Tetragonal RuIrNi2Si8 from first principles

RuIrNi2Si8 was built from RuCoNi2Si8 (P4/mmm; itself made from NiSi2 by substitution) by replacing Co by Ir.

Method
VASP relaxed the cell in PBE, with PBE PAW potentials (Si, Ni, Ru_pv, Ir), a 500 eV cutoff, Gaussian smearing of 0.1 eV. A copy was also relaxed with the machine-learned potential PET-OMat-S.

Computing times, on virtual CPUs of a shared server
Method | k-points | One run
PBE (VASP) | 6×6×6 | 1.7 min on 2 CPUs
r2SCAN (VASP) | 6×6×6 | 4 min on 4 CPUs
PET-OMat-S | n/a | under 1 s on 1 CPU
One run is the wall time to compute the 12-atom cell from scratch, at fixed geometry with those k-points, plus any analysis of its bands, orbitals and charges, which differs between methods.

The density of states is a broadened average over interpolated bands, and can be 20% or more from the value at the Fermi level itself. The properties listed below are for a state with no moment on Ni.

Structure
The crystal is tetragonal (P4/mmm). Its primitive cell in extended XYZ format, in Å:
12
Lattice="5.5508 0 0 0 5.5508 0 0 0 5.5992" pbc="T T T"
Si 4.151 4.151 4.271
Si 1.4 1.4 1.329
Si 1.4 1.4 4.271
Si 4.151 4.151 1.329
Si 1.4 4.151 1.329
Si 4.151 1.4 4.271
Si 4.151 1.4 1.329
Si 1.4 4.151 4.271
Ir 0 0 2.8
Ni 0 2.775 0
Ni 2.775 0 0
Ru 2.775 2.775 2.8

Stability
At 0 K, PET-OMat-S finds no imaginary vibration at the zone centre.

Properties
Property | PBE | PET-OMat-S
Formation energy (eV/atom) | −0.400 | −0.395
Volume per atom (Å³) | 14.38 | 14.36
Bulk modulus (GPa) | n/a | 153
Density of states within 0.4 eV of E_F (states/eV per atom) | 0.29 | n/a

It has no band gap in PBE.